Computed properties of Ru2Co4Cu (P3m1)

The starting structure is that of Co (P6_3/mmc), with 2/7 of the Co replaced by Ru and 1/7 of the Co replaced by Cu in one ordered arrangement.

We optimised the atoms and lattice with plane-wave r2SCAN in our DFT code, keeping the symmetry. For comparison we relaxed it with PBEsol (our DFT code) and the machine-learned potential PET-OMat-S.

Computing times, on virtual CPUs of a shared AMD EPYC server
Method | k-points | One run
r2SCAN (our DFT code) | 15×15×1 | 2.2 min on 2 CPUs
r2SCAN (VASP) | 15×15×1 | not given
PBEsol (our DFT code) | 15×15×1 | 2.4 min on 1 CPU
r2SCAN (our DFT code, second run) | 15×15×1 | 2.9 min on 1 CPU
PET-OMat-S | n/a | under 1 s on 1 CPU
One run is the wall time to compute the 14-atom cell from scratch, at fixed geometry with those k-points, plus any analysis of its bands, orbitals and charges, which differs between methods.

r2SCAN tends to overstate a metal's moments. The density of states is a broadened average over interpolated bands, and can be 20% or more from the value at the Fermi level itself. Bulk Ru2Co4Cu was computed with parallel spins. At its relaxed geometry under PBEsol, one antiparallel start ends within 15 meV per magnetic atom, so the true order is left open.

The crystal is trigonal, P3m1 (No. 156), with a = 2.588 Å, c = 28.691 Å. Its sites are Co 1a (0, 0, 0.0262), 1a (0, 0, 0.3225), 1a (0, 0, 0.4664), 1b (1/3, 2/3, 0.6868), 1a (0, 0, 0.7543), 1b (1/3, 2/3, 0.8228), 1a (0, 0, 0.8902), 1b (1/3, 2/3, 0.9587); Cu 1b (1/3, 2/3, 0.3942), 1b (1/3, 2/3, 0.5382); Ru 1b (1/3, 2/3, 0.0997), 1a (0, 0, 0.1747), 1b (1/3, 2/3, 0.2503), 1a (0, 0, 0.6151).

Formation energy (eV/atom): r2SCAN gives 0.140, PBEsol gives 0.142, PET-OMat-S gives 0.133
Bulk modulus (GPa): PBEsol gives 244, PET-OMat-S gives 198
Density of states within 0.4 eV of E_F (states/eV per atom): r2SCAN gives 0.85, PBEsol gives 1.04
Shear modulus (GPa): PBEsol gives 117, PET-OMat-S gives 97

MS0 in the program VASP has no result, as it failed a test of convergence. The hybrid HSE12 in our DFT code has no result, as its electronic state failed the program's own checks.

At 0 K, PBEsol finds no imaginary vibration at the zone centre. In r2SCAN it is unstable against its elements.